Relaxed structures: Pd3Cu3In2

The amount of Au in Pd3Cu3In2 was varied, by putting it in place of one Cu atom (site 3 of 3) in cells of 32 and 16 atoms. In each cell the atoms and the lattice relaxed.

Pd3Cu3In2 (Pmm2), relaxed in PBEsol (VASP):
{"group": "Pmm2", "cell": {"a": 3.809, "b": 3.966, "c": 7.78}, "sites": [["Cu", "1a", 0, 0, 0.5134], ["Cu", "1b", 0, 0.5, 0.7266], ["Cu", "1d", 0.5, 0.5, 0.5156], ["In", "1a", 0, 0, 0.9758], ["In", "1b", 0, 0.5, 0.2747], ["Pd", "1c", 0.5, 0, 0.2682], ["Pd", "1c", 0.5, 0, 0.7306], ["Pd", "1d", 0.5, 0.5, 0.9951]]}

Au substituting for Cu (site 3 of 3) in Pd3Cu3In2 (Pmm2), 8.33% Au, relaxed in r2SCAN (VASP):
{"group": "Fmm2", "cell": {"a": 8.04, "b": 15.226, "c": 15.894}, "sites": [["Au", "4a", 0, 0, 0.8831], ["Cu", "4a", 0, 0, 0.3822], ["Cu", "8c", 0, 0.126, 0.4881], ["Cu", "8c", 0, 0.1286, 0.9915], ["Cu", "8c", 0, 0.2499, 0.8833], ["Cu", "16e", 0.2465, 0.1248, 0.3818], ["In", "8c", 0, 0.1255, 0.2623], ["In", "8c", 0, 0.1271, 0.7594], ["In", "16e", 0.25, 0.1258, 0.6126], ["Pd", "4a", 0, 0, 0.121], ["Pd", "4a", 0, 0, 0.624], ["Pd", "8b", 0.25, 0.25, 0.2605], ["Pd", "8b", 0.25, 0.25, 0.4898], ["Pd", "8c", 0, 0.2496, 0.123], ["Pd", "8d", 0.24, 0, 0.4931], ["Pd", "8d", 0.2457, 0, 0.255]]}

Au substituting for Cu (site 3 of 3) in Pd3Cu3In2 (Pmm2), 8.33% Au, relaxed in PBEsol (VASP):
{"group": "Fmm2", "cell": {"a": 7.961, "b": 15.204, "c": 15.739}, "sites": [["Au", "4a", 0, 0, 0.8828], ["Cu", "4a", 0, 0, 0.3819], ["Cu", "8c", 0, 0.1261, 0.4885], ["Cu", "8c", 0, 0.1283, 0.9917], ["Cu", "8c", 0, 0.2498, 0.8829], ["Cu", "16e", 0.2471, 0.1248, 0.3818], ["In", "8c", 0, 0.1255, 0.2622], ["In", "8c", 0, 0.127, 0.7593], ["In", "16e", 0.2499, 0.1257, 0.1128], ["Pd", "4a", 0, 0, 0.121], ["Pd", "4a", 0, 0, 0.6239], ["Pd", "8b", 0.25, 0.25, 0.2601], ["Pd", "8b", 0.25, 0.25, 0.49], ["Pd", "8c", 0, 0.2497, 0.1229], ["Pd", "8d", 0.2405, 0, 0.4933], ["Pd", "8d", 0.2459, 0, 0.255]]}

Au substituting for Cu (site 3 of 3) in Pd3Cu3In2 (Pmm2), 16.7% Au, relaxed in r2SCAN (VASP):
16
Lattice="-4.0433 3.8051 0 4.0433 3.8051 0 0 -3.8051 -7.998" pbc="T T T"
Pd 2.022 1.903 -7.983
Pd -2.022 1.903 -7.931
In 0 0 -7.811
In 0 3.805 -7.811
Pd -0.071 -1.903 -5.884
Cu -2.022 -0.043 -5.871
Cu 2.022 0.043 -5.871
Pd 0.071 1.903 -5.884
Cu 0 0 -4.105
Au -2.022 1.903 -4.13
Cu 2.022 1.903 -4.116
Cu 0 3.805 -4.105
Pd 0.022 1.903 -2.094
In -2.022 3.835 -2.144
In 2.022 3.775 -2.144
Pd -0.022 5.708 -2.094

Au substituting for Cu (site 3 of 3) in Pd3Cu3In2 (Pmm2), 16.7% Au, relaxed in PBEsol (VASP):
16
Lattice="-4.0055 3.7871 0 4.0055 3.7871 0 0 -3.7871 -7.9324" pbc="T T T"
Pd -2.003 1.894 -7.867
Pd 2.003 1.894 -7.913
In 0 0 -7.751
In 0 3.787 -7.751
Pd -0.064 -1.894 -5.839
Cu -2.003 -0.039 -5.827
Cu 2.003 0.039 -5.827
Pd 0.065 1.894 -5.839
Cu 0 0 -4.07
Au -2.003 1.894 -4.091
Cu 2.003 1.894 -4.081
Cu 0 3.787 -4.07
Pd 0.017 1.894 -2.073
In -2.003 3.818 -2.125
In 2.003 3.756 -2.125
Pd -0.017 5.681 -2.073
